Relaxed structures: MnCoCuPb

In MnCoCuPb, every Mn atom was replaced by Cr, Fe or Re. Each began in the structure of MnCoCuPb, and the atoms and the lattice relaxed within its symmetry.

ReCoCuPb (F-43m), held on the lattice of MnCoCuPb, spin-polarized, relaxed in PBE (GPAW):
{"group": "F-43m", "cell": {"a": 6.227}, "sites": [["Co", "4c", 0.25, 0.25, 0.25], ["Cu", "4d", 0.25, 0.25, 0.75], ["Pb", "4a", 0, 0, 0], ["Re", "4b", 0, 0, 0.5]]}
